Crystal record: HfSn2SiO8 (P-1)

HfSn2SiO8 was modelled from Sn3GeO8 (R-3; itself made from SnO2 by substitution) by replacing Ge by Si, then replacing 33.3% of the Sn by Hf in an ordered pattern.

How was it computed?
GPAW relaxed the cell in PBE, with GPAW's PBE PAW data sets, plane waves to 800 eV, Gaussian smearing of 0.02 eV. That geometry also served for the hybrid PBE0 (VASP). A copy was also relaxed with the machine-learned potential MACE-MPA-0.

Computing times, on virtual CPUs of a shared server
Method | k-points | One run
PBE (GPAW) | 5×5×5 | 3.7 min on 6 CPUs
r2SCAN (VASP) | 5×5×5 | not given
PBE0 (VASP) | 3×3×3 | not given
MACE-MPA-0 | n/a | under 1 s on 1 CPU
One run is the wall time to compute the 12-atom cell from scratch, at fixed geometry with those k-points, plus any analysis of its bands, orbitals and charges, which differs between methods.

A machine-learned potential finds that this structure, once disturbed, distorts and gains at least 7 meV per atom.

Where are the atoms?
The crystal is triclinic (P-1). Its primitive cell in POSCAR format:
HfSn2SiO8
1.0
3.4546 -2.9759 -2.1795
-0.1517 -2.9269 4.0233
-3.4326 -3.0776 -1.9913
O Si Hf Sn
8 1 1 2
Direct
0.8572 0.8461 0.8606
0.2163 0.6663 0.3149
0.6397 0.341 0.2074
0.3264 0.1954 0.6372
0.6736 0.8046 0.3628
0.3603 0.659 0.7926
0.7837 0.3337 0.6851
0.1428 0.1539 0.1394
0.5 0.5 0.5
0.5 0 0
0 0 0.5
0 0.5 0

What does the calculation predict?
Property | Method and value
Band gap (eV) | PBE gives 2.38, PBE0 gives 4.72
Formation energy (eV/atom) | PBE gives −2.139, MACE-MPA-0 gives −2.361
Volume per atom (Å³) | PBE gives 10.48, MACE-MPA-0 gives 10.42
Bulk modulus (GPa) | MACE-MPA-0 gives 231

In PBE the gap is nearly direct; the valence edge is mainly O p; the conduction edge is mainly Sn s and O s.

What is known of its stability?
At 0 K, MACE-MPA-0 finds it unstable, with imaginary vibration at the zone centre (down to 102i cm⁻¹).